Relaxed structures: Ru2CoAl3

Films of Ru2CoAl3 with (100) faces were cut to different thicknesses. Each has the bulk's composition, and bare surfaces. Indices refer to the conventional cell of the ordered crystal (P4/nmm). On the cubic axes of the simpler crystal in which Co and Ru aren't told apart, (100) is of the type {110}. The in-plane lattice was held at the bulk's, and all atoms relaxed.

The (100) surface of Ru2CoAl3 (P4/nmm), 4.1 Å film, spin-polarized, relaxed in PBEsol:
12
Lattice="4.1409 0 0 0 8.813 0 0 0 15.0706" pbc="T T F"
Al 0 4.379 6.29
Al 0 1.426 6.409
Al 0 7.4 6.371
Ru 2.07 0.033 6.508
Ru 2.07 5.82 6.698
Co 2.07 2.955 6.77
Co 0 5.858 8.301
Ru 0 2.993 8.373
Ru 0 8.78 8.563
Al 2.07 1.413 8.7
Al 2.07 7.387 8.661
Al 2.07 4.434 8.781

The (100) surface of Ru2CoAl3 (P4/nmm), 6.2 Å film, spin-polarized, relaxed in PBEsol:
18
Lattice="4.1409 0 0 0 8.813 0 0 0 17.1411" pbc="T T F"
Ru 2.07 0.026 6.495
Al 0 1.498 6.482
Al 0 4.397 6.493
Ru 2.07 5.84 6.532
Al 0 7.326 6.494
Co 2.07 2.947 6.633
Al 2.07 1.45 8.571
Ru 0 2.963 8.571
Al 2.07 4.453 8.571
Co 0 5.859 8.571
Al 2.07 7.316 8.571
Ru 0 8.8 8.571
Co 2.07 2.947 10.508
Ru 2.07 0.026 10.646
Al 0 4.397 10.648
Ru 2.07 5.84 10.609
Al 0 7.326 10.647
Al 0 1.498 10.659

The (100) surface of Ru2CoAl3 (P4/nmm), 8.3 Å film, relaxed in PBEsol:
24
Lattice="4.1409 0 0 0 8.813 0 0 0 19.2117" pbc="T T F"
Ru 2.07 0.032 6.499
Al 0 1.518 6.464
Al 0 4.391 6.495
Ru 2.07 5.835 6.534
Al 0 7.315 6.491
Co 2.07 2.949 6.628
Al 2.07 1.484 8.593
Ru 0 2.963 8.583
Al 2.07 4.421 8.587
Co 0 5.854 8.585
Al 2.07 7.315 8.556
Ru 0 8.809 8.57
Ru 2.07 0.004 10.642
Co 2.07 2.959 10.627
Al 0 4.392 10.625
Ru 2.07 5.85 10.629
Al 0 7.329 10.619
Al 0 1.498 10.655
Co 0 5.864 12.584
Al 2.07 1.498 12.72
Ru 0 2.978 12.677
Al 2.07 4.422 12.717
Al 2.07 7.295 12.748
Ru 0 8.781 12.713

The (100) surface of Ru2CoAl3 (P4/nmm), 10.4 Å film, relaxed in PBEsol:
30
Lattice="4.1409 0 0 0 8.813 0 0 0 21.2822" pbc="T T F"
Ru 2.07 0.033 6.498
Al 0 1.516 6.477
Al 0 4.388 6.503
Ru 2.07 5.825 6.531
Al 0 7.314 6.493
Co 2.07 2.955 6.623
Al 2.07 7.308 8.549
Al 2.07 1.489 8.586
Ru 0 2.967 8.591
Al 2.07 4.422 8.591
Co 0 5.855 8.589
Ru 0 8.804 8.571
Ru 2.07 -0.001 10.641
Al 0 1.494 10.641
Co 2.07 2.96 10.641
Al 0 4.409 10.641
Ru 2.07 5.853 10.641
Al 0 7.317 10.641
Al 2.07 1.489 12.696
Ru 0 2.967 12.691
Al 2.07 4.422 12.691
Co 0 5.855 12.694
Al 2.07 7.308 12.733
Ru 0 8.804 12.712
Co 2.07 2.955 14.659
Ru 2.07 0.033 14.785
Al 0 1.516 14.806
Al 0 4.388 14.78
Ru 2.07 5.825 14.751
Al 0 7.314 14.79
